Cd4Fe6MoO16 (C2)

The starting structure is that of Ca4Al6MoO16 (I-4), with Al replaced by Fe, and Ca replaced by Cd.

VASP relaxed the atoms and the lattice in PBE+U, with PBE PAW potentials (O, Fe_pv, Mo_pv, Cd), a 520 eV cutoff, Gaussian smearing of 0.05 eV, U = 5.3 eV on Fe d, U = 4.38 eV on Mo d and 3×3×3 k-points along the computed cell's own vectors. r2SCAN was run once at that geometry, with no U, from the same starting spins. The spins are collinear and spin–orbit coupling is left out, so no moment has an orbital part. An atom's moment is the part within a sphere round it, so the atoms' moments needn't add up to the cell's. In a test, such moments on V to Ni lay typically 0.2 to 0.4 μB from measured ordered moments. In a test, a search of spin orders like the one below ended with antiparallel spins for three in four known antiferromagnets, and with parallel ones for seven in eight ferromagnets.

Computing times, on virtual CPUs of a shared server
Method | k-points | Work | Runs | Total CPU time
PBE+U (VASP) | 3×3×3 | 1 cell of 27 atoms, relaxed | 6 | 3.6 h
r2SCAN (VASP) | 3×3×3 | 1 cell of 27 atoms, fixed geometry | 1 | 82 min
A total includes any relaxation, mostly from another method's geometry, and further runs for band edges, spin states, other properties or references, whose cells and meshes can differ.

The relaxed crystal lies within 0.1 Å of the higher symmetry I-4. In a test of crystals so near a higher symmetry, about one in twenty had stopped over 1 meV per atom short of its minimum. The PBE+U formation energy is against the pure elements, each relaxed by the same method but with no U on Fe or Mo. It includes the fitted corrections of Wang et al. (2021) that the Materials Project uses: −0.687 eV for each O, −2.256 eV for each Fe and −3.202 eV for each Mo. In a test on known compounds, such values lay typically 0.05 eV per atom from measured enthalpies, and over 0.18 in one case of ten. It doesn't show whether the crystal is stable against other compounds.

Property | Method and value
Net spin moment of the 27-atom cell | PBE+U gives 0.00 μB, r2SCAN gives 0.00 μB
Formation energy | PBE+U gives −1.620 eV/atom
Volume | PBE+U gives 16.91 Å³ per atom

In PBE+U the state given has antiparallel spins that cancel, and a gap at the computed k-points. Its spins started with sizes of 5 μB on Fe. The crystal was first relaxed from a start with parallel spins, and two other patterns of signs were then tried at that geometry. The lower lay 153 meV per atom of Fe below the first state, so it was relaxed in its turn and is the one given. The first had parallel spins, with a net moment of 30.00 μB for this cell. An order that wasn't tried may lie lower. The relaxation kept the symmetry of the atoms and their starting spins. Any distortions of under 0.02 Å were then averaged out. The crystal started in the space group I-4 and ended in C2. That change may belong to this one state at 0 K, and need not be seen in a sample.

The crystal is monoclinic, C2 (No. 5), with a = 13.634 Å, b = 9.800 Å, c = 9.632 Å, β = 134.8°. These and the sites are of the conventional cell, and the computed one has 27 atoms.

Element | Site | Position | Spin moment in PBE+U (μB) | Spin moment in r2SCAN (μB)
O | 4c | 0.1533, 0.1480, 0.7177 | 0.22 | 0.29
O | 4c | 0.4129, 0.1495, 0.2675 | −0.21 | −0.28
O | 4c | 0.1525, 0.4243, 0.0087 | 0.00 | 0.00
O | 4c | 0.3559, 0.3509, 0.4427 | −0.01 | −0.01
O | 4c | 0.0645, 0.3533, 0.4135 | 0.00 | 0.00
O | 4c | 0.1447, 0.5738, 0.2981 | 0.00 | 0.00
O | 4c | 0.1479, 0.8973, 0.1709 | 0.00 | 0.00
O | 4c | 0.0233, 0.1055, 0.8750 | 0.00 | 0.00
Fe | 4c | 0.2509, 0.4955, 0.2597 | 4.20 | 3.95
Fe | 2b | 0, 0.2496, 1/2 | 4.22 | 3.98
Fe | 4c | 0.4918, 0.0016, 0.2423 | −4.19 | −3.94
Fe | 2b | 0, 3/4, 1/2 | −4.23 | −4.00
Mo | 2a | 0, 0.0015, 0 | 0.00 | 0.00
Cd | 4c | 0.2898, 0.7179, 0.0145 | 0.00 | 0.00
Cd | 4c | 0.2768, 0.2817, 0.5700 | 0.00 | 0.00